Cu2Al2Se3Te (C2)

This crystal was derived from Cu2In2Se3Te (C2; itself made from CuInSe2 by substitution) by replacing In by Al.

GPAW relaxed the cell in PBE, with GPAW's PBE PAW data sets, plane waves to 550 eV, Gaussian smearing of 0.1 eV. A copy was also relaxed with the machine-learned potential MACE-MPA-0.

Computing times, on virtual CPUs of a shared server
Method | k-points | One run
PBE (GPAW) | 7×7×7 | 3.3 min on 8 CPUs
MACE-MPA-0 | n/a | under 1 s on 1 CPU
One run is the wall time to compute the 8-atom cell from scratch, at fixed geometry with those k-points, plus any analysis of its bands, orbitals and charges, which differs between methods.

Spin-orbit coupling is left out of the properties listed below, though the crystal holds Te.

Property | PBE | MACE-MPA-0
Band gap (eV) | 0.80 | n/a
Formation energy (eV/atom) | −0.546 | −0.555
Volume per atom (Å³) | 23.71 | 23.70
Bulk modulus (GPa) | n/a | 58
Harmonic-mean electron mass (m_e) | 0.109 | n/a
Harmonic-mean hole mass (m_e) | 0.30 | n/a

In PBE the gap is direct; the valence edge is mainly Cu d and Se p; the conduction edge is mainly Se s, Al s and Cu s.

At 0 K, MACE-MPA-0 finds no imaginary vibration in a supercell of 64 atoms.

The crystal is monoclinic (C2). Its primitive cell in extended XYZ format, in Å:
8
Lattice="6.3579 -2.8828 -0.0208 6.3579 2.8828 -0.0208 -2.5437 0 5.1823" pbc="T T T"
Cu 9.451 0.654 3.236
Cu 0.721 0.654 1.904
Se 8.908 -0.707 1.247
Se 1.264 -0.707 3.894
Se 6.358 2.173 -0.021
Al 4.435 0.788 0.552
Al 5.737 0.788 4.589
Te 5.086 -0.758 2.57

Al has 3 Se at 2.44 to 2.45 and 1 Te at 2.62 Å; Cu has 3 Se at 2.45 to 2.47 and 1 Te at 2.57 Å.